Trigonal K4SeS3 from first principles

K4SeS3 was modelled from KTe (P63/mmc) by replacing Te by S, then replacing 25% of the S by Se in an ordered pattern.

How was it computed?
The geometry is from r2SCAN (our DFT code, 500 eV cutoff) under symmetry constraints. Single-point runs followed with the hybrid HSE06 (VASP). Values from PBEsol (our DFT code) follow a separate relaxation.

Computing times, on virtual CPUs of a shared AMD EPYC server
Method | k-points | One run
r2SCAN (our DFT code) | 6×6×2 | 29 s on 1 CPU
PBEsol (our DFT code) | 6×6×2 | 18 s on 1 CPU
r2SCAN+D3(BJ) (our DFT code) | 6×6×2 | 21 s on 1 CPU
HSE06 (VASP) | 3×3×1 | not given
DD-RSH-CAM (VASP) | 3×3×1 | not given
RPA@r2SCAN (VASP) | n/a | not given
One run is the wall time to compute the 8-atom cell from scratch, at fixed geometry with those k-points, plus any analysis of its bands, orbitals and charges, which differs between methods. One run of DD-RSH-CAM (VASP) leaves out the run for its permittivity. The RPA's time for a cell covers about twenty starts of its program, on the primitive cell and several k-meshes, which count as one run.

The formation energy's elemental references include the S8 molecule.

Where are the atoms?
The crystal is trigonal (P3m1). Its primitive cell in extended XYZ format, in Å:
8
Lattice="5.1145 0 0 -2.5573 4.4293 0 0 0 10.9634" pbc="T T T"
K 0 0 0.017
K 0 0 5.396
K 0 2.953 2.681
K 2.557 1.476 8.365
Se 0 2.953 7.11
S 2.557 1.476 3.774
S 2.557 1.476 1.628
S 0 2.953 9.401

What does the calculation predict?
Property | r2SCAN | HSE06 | PBEsol
Band gap (eV) | 1.71 | 2.49 | 1.31
Formation energy (eV/atom) | −1.114 | n/a | −0.940
Volume per atom (Å³) | 31.05 | n/a | 30.07
Mean static permittivity | 6.3 | n/a | 7.0
Bulk modulus (GPa) | n/a | n/a | 17
Harmonic-mean electron mass (m_e) | 0.633 | n/a | 0.572

In r2SCAN the gap is direct; the valence edge is mainly S p and Se p. The hybrid DD-RSH-CAM in the program VASP disagrees on the band gap, giving 3.91 eV. The cohesive energies that follow leave out zero-point motion and spin-orbit coupling. Auxiliary-field quantum Monte Carlo (AFQMC, in our DFT code with VASP) gives a cohesive energy of 2.98 ± 0.10 eV/atom at the r2SCAN geometry, while PBEsol gives 3.04, r2SCAN gives 2.95, Hartree-Fock gives 1.82 and the RPA on Hartree-Fock's orbitals gives 2.76.

What is known of its stability?
At 0 K, r2SCAN finds no imaginary vibration at the zone centre. Its r2SCAN energy of mixing from KS and KSe in the P63/mmc structure is +5 meV/atom. The RPA's numerical error is about 5 meV per atom in a crystal with a clear gap and 15 in one without, or at times three times that, so it doesn't resolve smaller differences. In RPA@r2SCAN (VASP), at the r2SCAN geometry, this crystal's formation energy from the elements is −1.181 eV/atom, and its energy of mixing from KS and KSe in the P63/mmc structure is 0.9 meV/atom.